Relaxed structures: InAl3P4

One point defect at a time was put into InAl3P4: In-on-Al antisite (site 1 of 4); In-on-Al antisite (site 2 of 4). The perfect cell has 32 atoms. Its lattice was held, and the atoms relaxed.

InAl3P4 (P-4m2), relaxed in HSE06:
{"group": "P-4m2", "cell": {"a": 3.943, "c": 22.336}, "sites": [["Al", "1a", 0, 0, 0], ["Al", "1d", 0, 0, 0.5], ["Al", "2e", 0, 0, 0.2407], ["Al", "2f", 0.5, 0.5, 0.1203], ["In", "2f", 0.5, 0.5, 0.3703], ["P", "2g", 0, 0.5, 0.1805], ["P", "2g", 0, 0.5, 0.4407], ["P", "2g", 0, 0.5, 0.7001], ["P", "2g", 0, 0.5, 0.9398]]}

InAl3P4 (P-4m2), relaxed in PBEsol:
{"group": "P-4m2", "cell": {"a": 3.939, "c": 22.257}, "sites": [["Al", "1a", 0, 0, 0], ["Al", "1d", 0, 0, 0.5], ["Al", "2e", 0, 0, 0.2409], ["Al", "2f", 0.5, 0.5, 0.1204], ["In", "2f", 0.5, 0.5, 0.3704], ["P", "2g", 0, 0.5, 0.1807], ["P", "2g", 0, 0.5, 0.4407], ["P", "2g", 0, 0.5, 0.6998], ["P", "2g", 0, 0.5, 0.9398]]}

InAl3P4 (P-4m2), relaxed in r2SCAN:
{"group": "P-4m2", "cell": {"a": 3.944, "c": 22.358}, "sites": [["Al", "1a", 0, 0, 0], ["Al", "1d", 0, 0, 0.5], ["Al", "2e", 0, 0, 0.2407], ["Al", "2f", 0.5, 0.5, 0.1203], ["In", "2f", 0.5, 0.5, 0.3703], ["P", "2g", 0, 0.5, 0.1805], ["P", "2g", 0, 0.5, 0.4408], ["P", "2g", 0, 0.5, 0.7002], ["P", "2g", 0, 0.5, 0.9399]]}

InAl3P4 (P-4m2), relaxed in r2SCAN+D3(BJ)-ATM:
{"group": "P-4m2", "cell": {"a": 3.93, "c": 22.3}, "sites": [["Al", "1a", 0, 0, 0], ["Al", "1d", 0, 0, 0.5], ["Al", "2e", 0, 0, 0.2406], ["Al", "2f", 0.5, 0.5, 0.1203], ["In", "2f", 0.5, 0.5, 0.3703], ["P", "2g", 0, 0.5, 0.1804], ["P", "2g", 0, 0.5, 0.4408], ["P", "2g", 0, 0.5, 0.7003], ["P", "2g", 0, 0.5, 0.9399]]}

A neutral In-on-Al antisite (site 1 of 4) in InAl3P4 (P-4m2), 32-atom cell, relaxed in HSE06:
32
Lattice="3.9429 3.9429 0 -3.9429 3.9429 0 0 3.9429 22.3361" pbc="T T T"
Al 0 7.886 0.037
Al 0 3.943 0.065
P 0 1.965 1.382
P 0 5.921 1.382
Al -1.971 5.914 2.712
Al 1.971 5.914 2.712
P -1.969 3.943 4.044
P 1.969 3.943 4.044
Al 0 3.943 5.377
Al 0 7.886 5.373
P 0 1.97 6.686
P 0 5.916 6.686
In -1.971 5.914 8.245
In 1.971 5.914 8.245
P -1.966 3.943 9.805
P 1.966 3.943 9.805
Al 0 3.943 11.128
Al 0 7.886 11.105
P 0 5.928 12.427
P 0 9.844 12.427
In -1.971 5.914 13.988
In 1.971 5.914 13.988
P -2.072 7.886 15.539
P 2.072 7.886 15.539
Al 0 3.943 16.964
In 0 7.886 16.962
P 0 5.819 18.405
P 0 9.953 18.405
Al -1.971 5.914 19.725
Al 1.971 5.914 19.725
P -1.955 7.886 21.056
P 1.955 7.886 21.056

A neutral In-on-Al antisite (site 1 of 4) in InAl3P4 (P-4m2), 32-atom cell, relaxed in PBEsol:
32
Lattice="3.939 3.939 0 -3.939 3.939 0 0 3.939 22.2574" pbc="T T T"
Al 0 7.878 0.034
Al 0 3.939 0.067
P 0 1.962 1.378
P 0 5.917 1.378
Al -1.97 5.909 2.705
Al 1.97 5.909 2.705
P -1.967 3.939 4.033
P 1.967 3.939 4.033
Al 0 3.939 5.364
Al 0 7.878 5.358
P 0 1.967 6.667
P 0 5.911 6.667
In -1.97 5.909 8.218
In 1.97 5.909 8.218
P -1.963 3.939 9.771
P 1.963 3.939 9.771
Al 0 3.939 11.09
Al 0 7.878 11.064
P 0 5.922 12.384
P 0 9.834 12.384
In -1.97 5.909 13.937
In 1.97 5.909 13.937
P -2.069 7.878 15.48
P 2.069 7.878 15.48
Al 0 3.939 16.901
In 0 7.878 16.897
P 0 5.814 18.337
P 0 9.942 18.337
Al -1.97 5.909 19.653
Al 1.97 5.909 19.653
P -1.952 7.878 20.98
P 1.952 7.878 20.98

A neutral In-on-Al antisite (site 1 of 4) in InAl3P4 (P-4m2), 32-atom cell, relaxed in r2SCAN:
32
Lattice="3.9439 3.9439 0 -3.9439 3.9439 0 0 3.9439 22.3576" pbc="T T T"
Al 0 7.888 0.037
Al 0 3.944 0.065
P 0 1.965 1.383
P 0 5.923 1.383
Al -1.972 5.916 2.715
Al 1.972 5.916 2.715
P -1.97 3.944 4.047
P 1.97 3.944 4.047
Al 0 3.944 5.382
Al 0 7.888 5.378
P 0 1.97 6.689
P 0 5.918 6.689
In -1.972 5.916 8.253
In 1.972 5.916 8.253
P -1.966 3.944 9.817
P 1.966 3.944 9.817
Al 0 3.944 11.139
Al 0 7.888 11.115
P 0 5.93 12.437
P 0 9.846 12.437
In -1.972 5.916 14.002
In 1.972 5.916 14.002
P -2.076 7.888 15.556
P 2.076 7.888 15.556
Al 0 3.944 16.983
In 0 7.888 16.977
P 0 5.819 18.425
P 0 9.956 18.425
Al -1.972 5.916 19.744
Al 1.972 5.916 19.744
P -1.955 7.888 21.077
P 1.955 7.888 21.077

A neutral In-on-Al antisite (site 1 of 4) in InAl3P4 (P-4m2), 32-atom cell, relaxed in r2SCAN+D3(BJ)-ATM:
32
Lattice="3.9303 3.9303 0 -3.9303 3.9303 0 0 3.9303 22.3002" pbc="T T T"
Al 0 7.861 0.037
Al 0 3.93 0.066
P 0 1.958 1.379
P 0 5.902 1.379
Al -1.965 5.895 2.707
Al 1.965 5.895 2.707
P -1.963 3.93 4.036
P 1.963 3.93 4.036
Al 0 3.93 5.367
Al 0 7.861 5.363
P 0 1.963 6.671
P 0 5.897 6.671
In -1.965 5.896 8.231
In 1.965 5.896 8.231
P -1.959 3.93 9.792
P 1.959 3.93 9.792
Al 0 3.93 11.11
Al 0 7.861 11.085
P 0 5.909 12.404
P 0 9.812 12.404
In -1.965 5.896 13.966
In 1.965 5.896 13.966
P -2.069 7.861 15.517
P 2.069 7.861 15.517
Al 0 3.93 16.941
In 0 7.861 16.934
P 0 5.799 18.379
P 0 9.922 18.379
Al -1.965 5.896 19.695
Al 1.965 5.896 19.695
P -1.948 7.861 21.023
P 1.948 7.861 21.023

A neutral In-on-Al antisite (site 2 of 4) in InAl3P4 (P-4m2), 32-atom cell, relaxed in HSE06:
{"group": "I-42m", "cell": {"a": 5.576, "c": 44.672}, "sites": [["Al", "2b", 0, 0, 0.5], ["Al", "4e", 0, 0, 0.1311], ["Al", "4e", 0, 0, 0.25], ["Al", "4e", 0, 0, 0.3694], ["Al", "8h", 0, 0.5, 0.1904], ["In", "2a", 0, 0, 0], ["In", "8h", 0, 0.5, 0.0666], ["P", "8i", 0.2373, 0.2373, 0.4681], ["P", "8i", 0.2483, 0.2483, 0.1015], ["P", "8i", 0.2493, 0.2493, 0.3394], ["P", "8i", 0.2498, 0.2498, 0.2202]]}

A neutral In-on-Al antisite (site 2 of 4) in InAl3P4 (P-4m2), 32-atom cell, relaxed in PBEsol:
{"group": "I-42m", "cell": {"a": 5.571, "c": 44.515}, "sites": [["Al", "2b", 0, 0, 0.5], ["Al", "4e", 0, 0, 0.131], ["Al", "4e", 0, 0, 0.2501], ["Al", "4e", 0, 0, 0.3695], ["Al", "8h", 0, 0.5, 0.1904], ["In", "2a", 0, 0, 0], ["In", "8h", 0, 0.5, 0.0665], ["P", "8i", 0.2375, 0.2375, 0.4681], ["P", "8i", 0.2483, 0.2483, 0.1014], ["P", "8i", 0.2492, 0.2492, 0.3394], ["P", "8i", 0.2497, 0.2497, 0.2202]]}

A neutral In-on-Al antisite (site 2 of 4) in InAl3P4 (P-4m2), 32-atom cell, relaxed in r2SCAN:
{"group": "I-42m", "cell": {"a": 5.578, "c": 44.715}, "sites": [["Al", "2b", 0, 0, 0.5], ["Al", "4e", 0, 0, 0.1311], ["Al", "4e", 0, 0, 0.25], ["Al", "4e", 0, 0, 0.3694], ["Al", "8h", 0, 0.5, 0.1905], ["In", "2a", 0, 0, 0], ["In", "8h", 0, 0.5, 0.0666], ["P", "8i", 0.237, 0.237, 0.4681], ["P", "8i", 0.2483, 0.2483, 0.1016], ["P", "8i", 0.2493, 0.2493, 0.3393], ["P", "8i", 0.2498, 0.2498, 0.2202]]}

A neutral In-on-Al antisite (site 2 of 4) in InAl3P4 (P-4m2), 32-atom cell, relaxed in r2SCAN+D3(BJ)-ATM:
{"group": "I-42m", "cell": {"a": 5.558, "c": 44.6}, "sites": [["Al", "2b", 0, 0, 0.5], ["Al", "4e", 0, 0, 0.1312], ["Al", "4e", 0, 0, 0.2501], ["Al", "4e", 0, 0, 0.3694], ["Al", "8h", 0, 0.5, 0.1905], ["In", "2a", 0, 0, 0], ["In", "8h", 0, 0.5, 0.0666], ["P", "8i", 0.237, 0.237, 0.4681], ["P", "8i", 0.2483, 0.2483, 0.1016], ["P", "8i", 0.2493, 0.2493, 0.3393], ["P", "8i", 0.2498, 0.2498, 0.2202]]}
